Hexagonal Ag2UF6 from first principles

Ag2UF6 was built from Na2UF6 (P321) by replacing Na by Ag.

PBEsol: plane-wave DFT (our DFT code), gave the structure
HSE06: hybrid DFT (our DFT code), relaxed for itself

Computing times, on virtual CPUs of a shared AMD EPYC server
Method | k-points | One run
PBEsol (our DFT code) | 5×5×7 | 74 s on 1 CPU
r2SCAN (our DFT code) | 5×5×7 | 79 s on 1 CPU
HSE06 (our DFT code) | 3×3×4 | 2.2 min on 2 CPUs
HISS (our DFT code) | 3×3×4 | 96 s on 4 CPUs
One run is the wall time to compute the 9-atom cell from scratch, at fixed geometry with those k-points, plus any analysis of its bands, orbitals and charges, which differs between methods. Semilocal runs correct the energies, forces and stresses of HSE06 (our DFT code) and HISS (our DFT code) for a coarse k-mesh, and a single run's time leaves them out.

In compounds of U, Np and Pu the orbital moment opposes the spin and is usually the larger, so a spin moment doesn't compare with a measured moment. Spin-orbit coupling is strong in a 5f shell, and a method leaves it out unless its name or settings say otherwise. Spin-orbit coupling splits 5f bands by about 1 eV, so the gaps, masses and densities of states of a method without it are rough. PBEsol: Without a Hubbard U, the 5f levels lie too near the Fermi level, and PBEsol's volumes for magnetic 5f compounds are typically 4 to 5% below the measured ones. HSE06: A partly filled 5f shell can settle in one of several states, which need not be the lowest, nor the same in every cell. The HSE06 k-mesh is coarse, which can put its gap about 0.1 eV off. Bulk Ag2UF6 was computed with parallel spins. At its relaxed geometry under PBEsol, the lower of two antiparallel starts ends within 15 meV per magnetic atom, so the true order is left open.

data_Ag2UF6
_symmetry_space_group_name_H-M 'P-62m'
_symmetry_Int_Tables_number 189
_cell_length_a 6.212
_cell_length_b 6.212
_cell_length_c 3.678
_cell_angle_alpha 90
_cell_angle_beta 90
_cell_angle_gamma 120
loop_
_atom_site_label
_atom_site_fract_x
_atom_site_fract_y
_atom_site_fract_z
F1 0 0.2389 0.5
F2 0 0.6397 0
Ag1 0.3333 0.6667 0.5
U1 0 0 0

Band gap (eV): PBEsol gives 0.05, HSE06 gives 3.04
Formation energy (eV/atom): PBEsol gives −2.318, HSE06 gives −2.774
Spin moment per atom (μB): PBEsol gives 0.22, HSE06 gives 0.22
Volume per atom (Å³): PBEsol gives 13.66, HSE06 gives 14.32

The PBEsol gap is so narrow that the bands may be crossed or inverted. The hybrid HISS in our DFT code disagrees on the band gap, giving 4.50 eV.

At 0 K, PBEsol finds no imaginary vibration at the zone centre, though GAM in the program VASP finds a vibration that is very soft or unstable.